Orthorhombic Ba5Se2S2Te from first principles

Ba5Se2S2Te was built from Ba5Se4Te (Immm) by replacing 50% of the Se by S in an ordered pattern.

HSE06: hybrid DFT (VASP), gave the structure
r2SCAN: meta-GGA DFT (VASP), relaxed for itself
MACE-MPA-0: machine-learned potential, relaxed for itself

Computing times, on virtual CPUs of a shared Intel Xeon server
Method | k-points | One run
HSE06 (VASP) | 3×3×3 | 12 min on 16 CPUs
r2SCAN (VASP) | 5×5×5 | 4.3 min on 16 CPUs
HLE17 (VASP) | 5×5×5 | 7.3 min on 6 CPUs
B1WC (VASP) | 3×3×3 | 5.3 min on 16 CPUs
MACE-MPA-0 | n/a | under 1 s on 1 CPU
One run is the wall time to compute the 10-atom cell from scratch, at fixed geometry with those k-points, plus any analysis of its bands, orbitals and charges, which differs between methods. Semilocal runs correct the energies, forces and stresses of HSE06 (VASP) for a coarse k-mesh, and a single run's time leaves them out.

Spin-orbit coupling is left out of the properties listed below, though the crystal holds Te. The formation energy's elemental references include the S8 molecule. The HSE06 k-mesh is coarse, which can put its gap about 0.1 eV off.

The crystal is orthorhombic (Immm). Its primitive cell in JSON:
{"lattice_angstrom": [[-4.6727, 0.0, 0.0], [0.0, 6.6594, 0.0], [2.3363, -3.3297, -11.7062]], "species": ["S", "S", "Se", "Se", "Te", "Ba", "Ba", "Ba", "Ba", "Ba"], "fractional": [[0.3999, 0.8999, 0.7998], [0.6001, 0.1001, 0.2002], [0.2039, 0.7039, 0.4078], [0.7961, 0.2961, 0.5922], [0.0, 0.5, 0.0], [0.0, 0.0, 0.0], [0.8055, 0.8055, 0.6109], [0.1945, 0.1945, 0.3891], [0.6073, 0.6073, 0.2147], [0.3927, 0.3927, 0.7853]]}

At 0 K, MACE-MPA-0 finds no imaginary vibration in a supercell of 40 atoms. Its HSE06 energy of mixing from Ba5Se4Te and Ba5S4Te in the Immm structure is +9 meV/atom.

Property | Method and value
Band gap (eV) | HSE06 gives 2.63, r2SCAN gives 2.20
Formation energy (eV/atom) | HSE06 gives −2.216, r2SCAN gives −2.319, MACE-MPA-0 gives −1.986
Volume per atom (Å³) | HSE06 gives 36.43, r2SCAN gives 36.71, MACE-MPA-0 gives 37.12
Bulk modulus (GPa) | MACE-MPA-0 gives 39

In HSE06 the gap is indirect; the valence edge is mainly Te p and Se p.